Relaxed structures: Ni2B

In Ni2B, one Ni atom in 16 was replaced by Mn or Fe. All runs used one cell of 24 atoms, in which the atoms and the lattice relaxed.

Mn substituting for Ni in Ni2B (I4/mcm), 1 in 16, spin-polarized, relaxed in r2SCAN:
{"group": "Imm2", "cell": {"a": 7.05, "b": 8.443, "c": 6.97}, "sites": [["B", "8e", 0.2403, 0.1312, 0.7472], ["B", "8e", 0.2485, 0.1231, 0.2497], ["Mn", "2b", 0, 0.5, 0.3398], ["Ni", "2a", 0, 0, 0.33], ["Ni", "2a", 0, 0, 0.6676], ["Ni", "2b", 0, 0.5, 0.6747], ["Ni", "4c", 0.1687, 0, 0.9983], ["Ni", "4c", 0.17, 0.5, 0.0053], ["Ni", "4d", 0, 0.2514, 0.8322], ["Ni", "4d", 0, 0.2516, 0.1699], ["Ni", "8e", 0.1686, 0.2501, 0.4973]]}

Mn substituting for Ni in Ni2B (I4/mcm), 1 in 16, spin-polarized, relaxed in PBEsol:
{"group": "Imm2", "cell": {"a": 7.004, "b": 8.405, "c": 6.962}, "sites": [["B", "8e", 0.2456, 0.1253, 0.749], ["B", "8e", 0.2493, 0.1238, 0.2502], ["Mn", "2b", 0, 0.5, 0.3368], ["Ni", "2a", 0, 0, 0.3307], ["Ni", "2a", 0, 0, 0.6668], ["Ni", "2b", 0, 0.5, 0.6684], ["Ni", "4c", 0.1679, 0, 0.0016], ["Ni", "4c", 0.1695, 0.5, 0.0017], ["Ni", "4d", 0, 0.251, 0.8311], ["Ni", "4d", 0, 0.251, 0.1694], ["Ni", "8e", 0.1686, 0.2505, 0.4982]]}

Fe substituting for Ni in Ni2B (I4/mcm), 1 in 16, spin-polarized, relaxed in r2SCAN:
{"group": "Imm2", "cell": {"a": 7.017, "b": 8.424, "c": 6.971}, "sites": [["B", "8e", 0.2454, 0.1273, 0.749], ["B", "8e", 0.2488, 0.1235, 0.2501], ["Fe", "2b", 0, 0.5, 0.3354], ["Ni", "2a", 0, 0, 0.331], ["Ni", "2a", 0, 0, 0.6682], ["Ni", "2b", 0, 0.5, 0.6678], ["Ni", "4c", 0.1687, 0, 0], ["Ni", "4c", 0.1694, 0.5, 0.0023], ["Ni", "4d", 0, 0.2504, 0.1692], ["Ni", "4d", 0, 0.2515, 0.8313], ["Ni", "8e", 0.1687, 0.2501, 0.499]]}

Fe substituting for Ni in Ni2B (I4/mcm), 1 in 16, spin-polarized, relaxed in PBEsol:
{"group": "Imm2", "cell": {"a": 6.973, "b": 8.402, "c": 6.964}, "sites": [["B", "8e", 0.2499, 0.3757, 0.7503], ["B", "8e", 0.2499, 0.3772, 0.2505], ["Fe", "2b", 0, 0.5, 0.3315], ["Ni", "2a", 0, 0, 0.3312], ["Ni", "2a", 0, 0, 0.6678], ["Ni", "2b", 0, 0.5, 0.6648], ["Ni", "4c", 0.168, 0, 0.0024], ["Ni", "4c", 0.1691, 0.5, 0.9991], ["Ni", "4d", 0, 0.2501, 0.1692], ["Ni", "4d", 0, 0.2506, 0.8309], ["Ni", "8e", 0.1688, 0.2501, 0.4997]]}
